Crystal record: LaAu2ZnAl (I-4m2)

The starting structure is a calculated one from the Alexandria database (agm005022052).

How was it computed?
Structure relaxed by r2SCAN in our DFT code. Relaxed separately: PBEsol (our DFT code).

Computing times, on virtual CPUs of a shared AMD EPYC server
Method | k-points | One run
r2SCAN (our DFT code) | 8×8×8 | 43 s on 1 CPU
PBEsol (our DFT code) | 8×8×8 | 27 s on 1 CPU
MS-B86bl (VASP) | 8×8×8 | not given
r2SCAN+SOC (our DFT code) | 8×8×8 | 75 s on 1 CPU
HSE06 (our DFT code) | 7×7×7 | 56 s on 4 CPUs
One run is the wall time to compute the 5-atom cell from scratch, at fixed geometry with those k-points, plus any analysis of its bands, orbitals and charges, which differs between methods.

The plasma energy is the unscreened one, from the bands' slopes on the Fermi surface, which was sampled on a fine grid of its own, and not on the k-mesh. It is not the plasmon's energy, which is shifted by transitions between bands. Among metals that have been measured, Drude fits to optical data mostly come within 10% of such values for simple and noble metals. They are up to about 40% lower for transition metals and their compounds, and lower still for strongly correlated ones. The mean over directions is a root mean square. Spin-orbit coupling can matter with Au: in tests on metals with 5d elements, it lowered the plasma energy by 5% typically and 17% at most. The product ρλ of resistivity and mean free path follows from the Fermi surface alone, which was sampled on a fine grid of its own, and not on the k-mesh. It assumes one mean free path λ for all electrons, and gives neither ρ nor λ by itself. The smaller it is, the less resistivity a thin film's or wire's surfaces add. As a guide to real films it is rough: among metals that have been measured, fits to resistivity against thickness match it for some, and are larger for most, at times tenfold. The mean over directions is a harmonic one, and can be far from the value in any one direction: here the values in the basal plane and along c differ by a factor of up to 2.0. Spin-orbit coupling can matter with Au: in tests on W and Pt, it raised ρλ by 10 to 25%.

Where are the atoms?
Tetragonal, I-4m2 (No. 119), with a = 4.293 Å, c = 11.387 Å
Al 2c (0, 1/2, 1/4)
Zn 2d (1/2, 0, 1/4)
La 2a (0, 0, 0)
Au 4e (0, 0, 0.3775)

What does the calculation predict?
Formation energy (eV/atom): r2SCAN gives −0.705, PBEsol gives −0.642
Volume per atom (Å³): r2SCAN gives 20.99, PBEsol gives 20.47
Drude plasma energy (mean over directions), in eV: r2SCAN gives 5.25, PBEsol gives 5.53
Resistivity times mean free path, ρλ (mean over directions), in 10⁻¹⁶ Ω m²: r2SCAN gives 11.2, PBEsol gives 10.1

It has no band gap in r2SCAN. It has none in HSE06 either.

What is known of its stability?
At 0 K, the machine-learned potential PET-OMat-S finds no imaginary vibration in a supercell of 40 atoms.